Crystal record: Pb2Mg6Se7S (Cm)

Pb2Mg6Se7S was derived from PbSn3S4 (Pm) by replacing 87.5% of the S by Se in an ordered pattern, then replacing Sn by Mg.

VASP relaxed the cell in HSE06, with PBE PAW potentials (Mg, S, Se, Pb_d), a 450 eV cutoff, Gaussian smearing of 0.02 eV, 25% exact exchange screened at 0.2 1/Å, and energies, forces and stresses corrected to twice the k-points along each axis by r2SCAN's change. A copy was also relaxed with r2SCAN (VASP).

Computing times, on virtual CPUs of a shared Intel Xeon server
Method | k-points | One run
HSE06 (VASP) | 2×2×2 | 6 min on 4 CPUs
r2SCAN (VASP) | 4×4×3 | 5.3 min on 2 CPUs
mBJ (VASP) | 4×4×3 | 8.3 min on 1 CPU
MS0 (VASP) | 4×4×3 | 7.8 min on 1 CPU
r2SCANh (VASP) | 2×2×2 | 2.4 min on 8 CPUs
One run is the wall time to compute the 16-atom cell from scratch, at fixed geometry with those k-points, plus any analysis of its bands, orbitals and charges, which differs between methods. Semilocal runs correct the energies, forces and stresses of HSE06 (VASP) for a coarse k-mesh, and a single run's time leaves them out.

The cell's proportions changed by 39% as it relaxed. To within 0.02 Å, the relaxed crystal has the higher symmetry Imm2. In a test of crystals so near a higher symmetry, about one in twenty had stopped over 1 meV per atom short of its minimum. Spin-orbit coupling is left out of the properties listed below, though the crystal holds Pb. The formation energy's elemental references include the S8 molecule. The HSE06 k-mesh is coarse, which can put its gap about 0.05 eV off.

The crystal is monoclinic (Cm). Its primitive cell in extended XYZ format, in Å:
16
Lattice="4.9178 4.8477 -3.976 4.9178 4.8477 3.976 1.2661 -7.9182 0" pbc="T T T"
Se 7.789 5.022 0
Se 3.245 -3.825 0
Se 8.168 1.023 0
Se 5.803 -1.193 1.986
Se 5.803 -1.193 -1.986
Se 5.23 2.39 1.986
Se 5.23 2.39 -1.986
S 2.874 0.175 0
Mg 10.436 5.446 0
Mg 5.437 0.586 0
Mg 7.359 6.953 -2.018
Mg 7.359 6.953 2.018
Mg 7.982 3.054 2.018
Mg 7.982 3.054 -2.018
Pb 9.794 9.404 0
Pb 4.886 4.558 0

Band gap (eV): HSE06 gives 1.59, r2SCAN gives 1.48
Formation energy (eV/atom): HSE06 gives −1.142, r2SCAN gives −1.207
Volume per atom (Å³): HSE06 gives 22.40, r2SCAN gives 22.52
Harmonic-mean electron mass (m_e): r2SCAN gives 0.307

In HSE06 the gap is indirect; the conduction edge is mainly Mg s. PBEsol in the program GPAW disagrees on the band gap, giving 0.91 eV.

At 0 K, the machine-learned potential MACE-MPA-0 finds it unstable, with imaginary vibration at the zone centre (down to 30i cm⁻¹).